Relaxed structures: PbGeCS

Biaxial strain was applied to PbGeCS in the (0001) plane. Positive strain is tensile. Indices refer to the conventional cell of the ordered crystal (P3m1). The atoms and the rest of the lattice relaxed, so that the only stress is the imposed one.

PbGeCS (P3m1), unstable to distortion according to a learned potential, relaxed in PBE+D3(BJ) (VASP):
{"group": "P3m1", "cell": {"a": 3.396, "c": 8.026}, "sites": [["C", "1a", 0, 0, 0.4469], ["Ge", "1b", "1/3", "2/3", 0.4794], ["Pb", "1a", 0, 0, 0.0223], ["S", "1b", "1/3", "2/3", 0.8014]]}

PbGeCS (P3m1), -0.5% biaxial strain in the (0001) plane, relaxed in PBE+D3(BJ) (VASP):
{"group": "P3m1", "cell": {"a": 3.379, "c": 8.045}, "sites": [["C", "1a", 0, 0, 0.447], ["Ge", "1b", "1/3", "2/3", 0.4794], ["Pb", "1a", 0, 0, 0.0223], ["S", "1b", "1/3", "2/3", 0.8013]]}

PbGeCS (P3m1), -1% biaxial strain in the (0001) plane, relaxed in PBE+D3(BJ) (VASP):
{"group": "P3m1", "cell": {"a": 3.362, "c": 8.061}, "sites": [["C", "1a", 0, 0, 0.447], ["Ge", "1b", "1/3", "2/3", 0.4793], ["Pb", "1a", 0, 0, 0.0225], ["S", "1b", "1/3", "2/3", 0.8012]]}

PbGeCS (P3m1), -1.5% biaxial strain in the (0001) plane, relaxed in PBE+D3(BJ) (VASP):
{"group": "P3m1", "cell": {"a": 3.345, "c": 8.074}, "sites": [["C", "1a", 0, 0, 0.447], ["Ge", "1b", "1/3", "2/3", 0.4793], ["Pb", "1a", 0, 0, 0.0227], ["S", "1b", "1/3", "2/3", 0.801]]}

PbGeCS (P3m1), -1.5% biaxial strain in the (0001) plane, other dimensions held, relaxed in PBE+D3(BJ) (VASP):
{"group": "P3m1", "cell": {"a": 3.345, "c": 8.027}, "sites": [["C", "1a", 0, 0, 0.4458], ["Ge", "1b", "1/3", "2/3", 0.4793], ["Pb", "1a", 0, 0, 0.0241], ["S", "1b", "1/3", "2/3", 0.8007]]}
